Relaxed structures: RuAl2

In RuAl2, one Al atom in 16 was replaced by O, Zr or Hf. All runs used one cell of 24 atoms, in which the atoms and the lattice relaxed.

RuAl2 (Fddd), relaxed in r2SCAN+D3(BJ):
{"group": "Fddd", "origin": 2, "cell": {"a": 4.685, "b": 7.937, "c": 8.746}, "sites": [["Al", "16f", 0.125, 0.2958, 0.125], ["Ru", "8b", 0.125, 0.125, 0.625]]}

O substituting for Al in RuAl2 (Fddd), 1 in 16, relaxed in r2SCAN:
24
Lattice="-4.7635 3.9868 4.5442 -4.7635 -3.9868 4.5442 4.5413 -3.9868 4.3052" pbc="T T T"
Al -1.084 -0.65 2.241
Al -0.106 -2.592 4.357
Al -2.407 -1.287 4.371
Ru -0.199 -0.037 4.523
Al -2.443 1.394 4.552
Al -4.508 -2.739 4.909
Al 0.996 -3.479 6.607
Ru -1.311 -2.032 6.593
Al -1.464 -4.637 6.668
O -3.656 -2.443 6.727
Al -3.656 -0.601 6.727
Al -6.062 0.632 6.656
Ru -3.656 1.924 6.727
Al -1.25 0.632 6.798
Ru -6.001 -2.032 6.86
Al -2.804 -2.739 8.544
Ru -0.236 -4.059 8.83
Al -0.286 -1.464 8.839
Al -2.485 -5.451 8.919
Ru -2.535 -0.072 8.929
Ru -7.113 -0.037 8.931
Al -4.905 -1.287 9.082
Al -3.767 -4.753 11.151
Ru -3.767 -2.062 11.151

O substituting for Al in RuAl2 (Fddd), 1 in 16, relaxed in PBEsol:
24
Lattice="-4.7461 3.9807 4.522 -4.7461 -3.9807 4.522 4.5473 -3.9807 4.3079" pbc="T T T"
Al -1.063 -0.626 2.233
Al -0.092 -2.596 4.355
Al -2.391 -1.299 4.365
Ru -0.179 -0.031 4.507
Al -2.43 1.385 4.529
Al -4.514 -2.73 4.868
Al 1.013 -3.471 6.596
Ru -1.274 -2.019 6.579
Al -6.029 0.634 6.633
Al -1.459 -4.607 6.65
O -3.634 -2.484 6.703
Al -3.634 -0.62 6.703
Ru -3.634 1.914 6.703
Ru -5.994 -2.019 6.827
Al -1.239 0.634 6.772
Al -2.754 -2.73 8.537
Ru -0.21 -4.049 8.807
Al -0.258 -1.459 8.82
Al -2.463 -5.439 8.893
Ru -2.51 -0.069 8.906
Ru -7.089 -0.031 8.898
Al -4.877 -1.299 9.041
Al -3.734 -4.734 11.118
Ru -3.734 -2.061 11.118

O substituting for Al in RuAl2 (Fddd), 1 in 16, relaxed in r2SCAN+D3(BJ):
24
Lattice="-4.7379 3.9651 4.5188 -4.7379 -3.9651 4.5188 4.5248 -3.9651 4.2894" pbc="T T T"
Al -1.078 -0.646 2.229
Al -0.101 -2.581 4.338
Al -2.392 -1.282 4.351
Ru -0.19 -0.035 4.498
Al -2.428 1.384 4.528
Al -4.493 -2.725 4.871
Al -1.451 -4.611 6.637
Al 0.998 -3.455 6.577
Ru -1.301 -2.019 6.562
Al -6.025 0.63 6.622
O -3.633 -2.444 6.692
Al -3.633 -0.602 6.692
Ru -3.633 1.916 6.692
Ru -5.965 -2.019 6.822
Al -1.241 0.63 6.762
Al -2.774 -2.725 8.513
Ru -0.227 -4.035 8.789
Al -0.273 -1.452 8.797
Al -2.469 -5.417 8.877
Ru -2.515 -0.07 8.885
Ru -7.077 -0.035 8.887
Al -4.874 -1.282 9.033
Al -3.74 -4.722 11.096
Ru -3.74 -2.05 11.096

Zr substituting for Al in RuAl2 (Fddd), 1 in 16, relaxed in r2SCAN:
24
Lattice="-4.77 4.0159 4.4775 -4.77 -4.0159 4.4775 4.7418 -4.0159 4.4473" pbc="T T T"
Al -1.285 -0.692 2.259
Ru 2.364 -3.996 4.445
Al -0.016 -2.649 4.468
Al -2.409 -1.398 4.51
Ru -4.77 0.019 4.487
Ru -0.046 -0.003 4.531
Al -2.39 1.367 4.464
Al -4.744 2.695 4.486
Ru 1.168 -6.01 6.69
Al -1.121 -4.708 6.673
Zr -3.588 -3.406 6.705
Al 1.168 -3.361 6.69
Ru -5.996 -2.026 6.674
Ru -1.181 -2.026 6.736
Al -3.588 -0.566 6.705
Al -5.958 0.593 6.727
Al -1.219 0.593 6.683
Ru -3.588 1.976 6.705
Al -0.091 -6.594 8.823
Al -2.432 -5.336 8.923
Al -4.767 -1.398 8.899
Ru -7.13 -0.003 8.879
Al -2.344 -2.579 9.034
Al -3.602 -4.666 11.167

Zr substituting for Al in RuAl2 (Fddd), 1 in 16, relaxed in PBEsol:
24
Lattice="-4.7603 4.0098 4.4675 -4.7603 -4.0098 4.4675 4.7335 -4.0098 4.4389" pbc="T T T"
Al -1.277 -0.683 2.255
Ru 2.359 -3.99 4.437
Al -0.016 -2.647 4.46
Al -2.403 -1.4 4.5
Ru -4.759 0.02 4.477
Ru -0.042 -0.004 4.52
Al -2.385 1.363 4.454
Al -4.734 2.691 4.478
Ru 1.167 -6.001 6.676
Al -1.123 -4.693 6.658
Zr -3.58 -3.403 6.691
Al 1.167 -3.358 6.676
Ru -5.982 -2.023 6.659
Ru -1.179 -2.023 6.722
Al -3.58 -0.572 6.691
Al -5.945 0.596 6.709
Al -1.215 0.596 6.672
Ru -3.58 1.978 6.691
Al -0.086 -6.587 8.813
Al -2.426 -5.329 8.903
Al -4.757 -1.4 8.881
Ru -7.118 -0.004 8.861
Al -2.341 -2.577 9.007
Al -3.594 -4.658 11.144

Zr substituting for Al in RuAl2 (Fddd), 1 in 16, relaxed in r2SCAN+D3(BJ):
24
Lattice="-4.7483 3.9944 4.4591 -4.7483 -3.9944 4.4591 4.7194 -3.9944 4.4282" pbc="T T T"
Al -1.278 -0.69 2.25
Ru 2.352 -3.975 4.426
Al -2.38 1.359 4.445
Al -0.016 -2.635 4.45
Al -2.398 -1.388 4.491
Ru -4.748 0.019 4.469
Ru -0.046 -0.002 4.512
Al -4.723 2.682 4.468
Al -1.118 -4.684 6.644
Ru -5.969 -2.015 6.646
Ru 1.162 -5.979 6.662
Zr -3.572 -3.385 6.677
Al 1.162 -3.344 6.662
Ru -1.175 -2.015 6.708
Al -3.572 -0.564 6.677
Al -5.931 0.591 6.699
Al -1.214 0.591 6.655
Ru -3.572 1.965 6.677
Al -0.09 -6.562 8.787
Ru -7.098 -0.002 8.842
Al -2.421 -5.307 8.886
Al -4.746 -1.388 8.863
Al -2.335 -2.567 8.996
Al -3.587 -4.644 11.121

Hf substituting for Al in RuAl2 (Fddd), 1 in 16, relaxed in r2SCAN:
24
Lattice="-4.7629 4.0129 4.4658 -4.7629 -4.0129 4.4658 4.7411 -4.0129 4.4426" pbc="T T T"
Al -1.276 -0.687 2.252
Ru 2.364 -3.993 4.437
Al -0.013 -2.65 4.462
Al -2.404 -1.399 4.498
Ru -4.762 0.02 4.477
Ru -0.035 -0.006 4.511
Al -2.385 1.363 4.452
Al -4.739 2.691 4.474
Ru 1.172 -6.009 6.678
Al -1.122 -4.699 6.663
Hf -3.58 -3.395 6.69
Al 1.172 -3.362 6.678
Ru -5.976 -2.026 6.659
Ru -1.185 -2.026 6.721
Al -3.58 -0.566 6.69
Al -5.951 0.596 6.711
Al -1.21 0.596 6.669
Ru -3.58 1.989 6.69
Al -0.082 -6.595 8.814
Al -2.422 -5.334 8.906
Al -4.756 -1.399 8.882
Ru -7.126 -0.006 8.869
Al -2.338 -2.582 9.009
Al -3.591 -4.662 11.144

Hf substituting for Al in RuAl2 (Fddd), 1 in 16, relaxed in PBEsol:
24
Lattice="-4.7544 4.0079 4.458 -4.7544 -4.0079 4.458 4.7326 -4.0079 4.4347" pbc="T T T"
Al -1.27 -0.68 2.248
Ru 2.36 -3.987 4.43
Al -2.38 1.36 4.444
Al -0.013 -2.648 4.455
Al -2.4 -1.399 4.489
Ru -4.753 0.021 4.468
Ru -0.033 -0.006 4.503
Al -4.73 2.687 4.467
Ru -5.965 -2.023 6.647
Ru 1.17 -6.002 6.667
Al -1.124 -4.687 6.65
Hf -3.574 -3.394 6.678
Al 1.17 -3.359 6.667
Ru -1.183 -2.023 6.71
Al -3.574 -0.572 6.678
Al -5.939 0.598 6.697
Al -1.208 0.598 6.66
Ru -3.574 1.988 6.678
Al -0.079 -6.588 8.805
Al -2.418 -5.329 8.889
Al -4.748 -1.399 8.867
Ru -7.114 -0.006 8.853
Al -2.336 -2.58 8.986
Al -3.585 -4.656 11.125

Hf substituting for Al in RuAl2 (Fddd), 1 in 16, relaxed in r2SCAN+D3(BJ):
24
Lattice="-4.7416 3.9918 4.4476 -4.7416 -3.9918 4.4476 4.7191 -3.9918 4.4236" pbc="T T T"
Al -1.27 -0.684 2.243
Ru 2.353 -3.972 4.419
Al -0.013 -2.637 4.444
Al -2.375 1.355 4.433
Al -2.394 -1.389 4.48
Ru -4.741 0.02 4.459
Ru -0.035 -0.006 4.493
Al -4.718 2.678 4.456
Al -1.118 -4.676 6.635
Ru -5.951 -2.015 6.631
Al -1.205 0.595 6.641
Ru 1.166 -5.978 6.65
Hf -3.565 -3.375 6.662
Al 1.166 -3.345 6.65
Ru -1.178 -2.015 6.693
Al -3.565 -0.564 6.662
Al -5.924 0.595 6.684
Ru -3.565 1.977 6.662
Al -0.082 -6.563 8.777
Al -4.736 -1.389 8.845
Ru -7.094 -0.006 8.832
Al -2.411 -5.305 8.869
Al -2.329 -2.571 8.971
Al -3.576 -4.64 11.098
